Relaxed structures: CaPdCu

In CaPdCu, every Cu atom was replaced by Mn, Ni, Ag or Au. Each began in the structure of CaPdCu, and the atoms and the lattice relaxed within its symmetry.

CaPdCu (Imma), relaxed in PBEsol:
{"group": "Imma", "cell": {"a": 5.08, "b": 5.508, "c": 7.402}, "sites": [["Ca", "4e", 0, 0.25, 0.3773], ["Cu", "4d", 0.25, 0.25, 0.75], ["Pd", "4a", 0, 0, 0]]}

CaPdNi (Imma), relaxed in PBEsol:
{"group": "Imma", "cell": {"a": 5.036, "b": 5.399, "c": 7.29}, "sites": [["Ca", "4e", 0, 0.25, 0.3795], ["Ni", "4d", 0.25, 0.25, 0.75], ["Pd", "4a", 0, 0, 0]]}

CaPdAg (Imma), relaxed in PBEsol:
{"group": "Imma", "cell": {"a": 5.433, "b": 5.584, "c": 7.741}, "sites": [["Ag", "4d", 0.25, 0.25, 0.75], ["Ca", "4e", 0, 0.25, 0.372], ["Pd", "4a", 0, 0, 0]]}

CaPdAu (Imma), relaxed in PBEsol:
{"group": "Imma", "cell": {"a": 5.478, "b": 5.505, "c": 7.717}, "sites": [["Au", "4d", 0.25, 0.25, 0.75], ["Ca", "4e", 0, 0.25, 0.373], ["Pd", "4a", 0, 0, 0]]}

CaPdAu (Imma), held on the lattice of CaPdCu, relaxed in PBEsol:
{"group": "Imma", "cell": {"a": 5.08, "b": 5.508, "c": 7.402}, "sites": [["Au", "4d", 0.25, 0.25, 0.75], ["Ca", "4e", 0, 0.25, 0.3754], ["Pd", "4a", 0, 0, 0]]}
